Relaxed structures: Sc2InAlN4

A uniaxial stress strained Sc2InAlN4 along [100]. Positive strain is tensile. Indices refer to the conventional cell of the ordered crystal (Cmmm). On the tetragonal axes of the simpler crystal in which Al and In aren't told apart, [100] is of the type <100>. The atoms and the rest of the lattice relaxed, so that the only stress is the imposed one.

Sc2InAlN4 (Cmmm), relaxed in LAK (VASP):
{"group": "Cmmm", "cell": {"a": 6.339, "b": 8.99, "c": 3.147}, "sites": [["Al", "2c", 0, 0.5, 0.5], ["In", "2d", 0, 0, 0.5], ["N", "4g", 0.2245, 0.5, 0], ["N", "4j", 0, 0.2586, 0.5], ["Sc", "4e", 0.25, 0.25, 0]]}

Sc2InAlN4 (Cmmm), -2% uniaxial strain along [100], relaxed in PBE (VASP):
{"group": "Cmmm", "cell": {"a": 6.202, "b": 9.06, "c": 3.148}, "sites": [["Al", "2c", 0, 0.5, 0.5], ["In", "2d", 0, 0, 0.5], ["N", "4g", 0.2252, 0.5, 0], ["N", "4j", 0, 0.2599, 0.5], ["Sc", "4e", 0.25, 0.25, 0]]}

Sc2InAlN4 (Cmmm), -2% uniaxial strain along [100], relaxed in LAK (VASP):
{"group": "Cmmm", "cell": {"a": 6.211, "b": 9.055, "c": 3.152}, "sites": [["Al", "2c", 0, 0.5, 0.5], ["In", "2d", 0, 0, 0.5], ["N", "4g", 0.2259, 0.5, 0], ["N", "4j", 0, 0.2598, 0.5], ["Sc", "4e", 0.25, 0.25, 0]]}

Sc2InAlN4 (Cmmm), -1% uniaxial strain along [100], relaxed in PBE (VASP):
{"group": "Cmmm", "cell": {"a": 6.265, "b": 9.029, "c": 3.145}, "sites": [["Al", "2c", 0, 0.5, 0.5], ["In", "2d", 0, 0, 0.5], ["N", "4g", 0.2244, 0.5, 0], ["N", "4j", 0, 0.2592, 0.5], ["Sc", "4e", 0.25, 0.25, 0]]}

Sc2InAlN4 (Cmmm), -1% uniaxial strain along [100], relaxed in LAK (VASP):
{"group": "Cmmm", "cell": {"a": 6.275, "b": 9.023, "c": 3.15}, "sites": [["Al", "2c", 0, 0.5, 0.5], ["In", "2d", 0, 0, 0.5], ["N", "4g", 0.2253, 0.5, 0], ["N", "4j", 0, 0.2592, 0.5], ["Sc", "4e", 0.25, 0.25, 0]]}

Sc2InAlN4 (Cmmm), +1% uniaxial strain along [100], relaxed in PBE (VASP):
{"group": "Cmmm", "cell": {"a": 6.392, "b": 8.962, "c": 3.141}, "sites": [["Al", "2c", 0, 0.5, 0.5], ["In", "2d", 0, 0, 0.5], ["N", "4g", 0.2227, 0.5, 0], ["N", "4j", 0, 0.2581, 0.5], ["Sc", "4e", 0.25, 0.25, 0]]}

Sc2InAlN4 (Cmmm), +1% uniaxial strain along [100], relaxed in LAK (VASP):
{"group": "Cmmm", "cell": {"a": 6.402, "b": 8.957, "c": 3.146}, "sites": [["Al", "2c", 0, 0.5, 0.5], ["In", "2d", 0, 0, 0.5], ["N", "4g", 0.2237, 0.5, 0], ["N", "4j", 0, 0.2581, 0.5], ["Sc", "4e", 0.25, 0.25, 0]]}

Sc2InAlN4 (Cmmm), +2% uniaxial strain along [100], relaxed in PBE (VASP):
{"group": "Cmmm", "cell": {"a": 6.455, "b": 8.928, "c": 3.141}, "sites": [["Al", "2c", 0, 0.5, 0.5], ["In", "2d", 0, 0, 0.5], ["N", "4g", 0.2218, 0.5, 0], ["N", "4j", 0, 0.2575, 0.5], ["Sc", "4e", 0.25, 0.25, 0]]}

Sc2InAlN4 (Cmmm), +2% uniaxial strain along [100], relaxed in LAK (VASP):
{"group": "Cmmm", "cell": {"a": 6.465, "b": 8.923, "c": 3.145}, "sites": [["Al", "2c", 0, 0.5, 0.5], ["In", "2d", 0, 0, 0.5], ["N", "4g", 0.2228, 0.5, 0], ["N", "4j", 0, 0.2576, 0.5], ["Sc", "4e", 0.25, 0.25, 0]]}

Sc2InAlN4 (Cmmm), +2% uniaxial strain along [100], other dimensions held, relaxed in PBE (VASP):
{"group": "Cmmm", "cell": {"a": 6.455, "b": 8.995, "c": 3.143}, "sites": [["Al", "2c", 0, 0.5, 0.5], ["In", "2d", 0, 0, 0.5], ["N", "4g", 0.2213, 0.5, 0], ["N", "4j", 0, 0.2567, 0.5], ["Sc", "4e", 0.25, 0.25, 0]]}

Sc2InAlN4 (Cmmm), +2% uniaxial strain along [100], other dimensions held, relaxed in LAK (VASP):
{"group": "Cmmm", "cell": {"a": 6.465, "b": 8.99, "c": 3.147}, "sites": [["Al", "2c", 0, 0.5, 0.5], ["In", "2d", 0, 0, 0.5], ["N", "4g", 0.2223, 0.5, 0], ["N", "4j", 0, 0.2569, 0.5], ["Sc", "4e", 0.25, 0.25, 0]]}
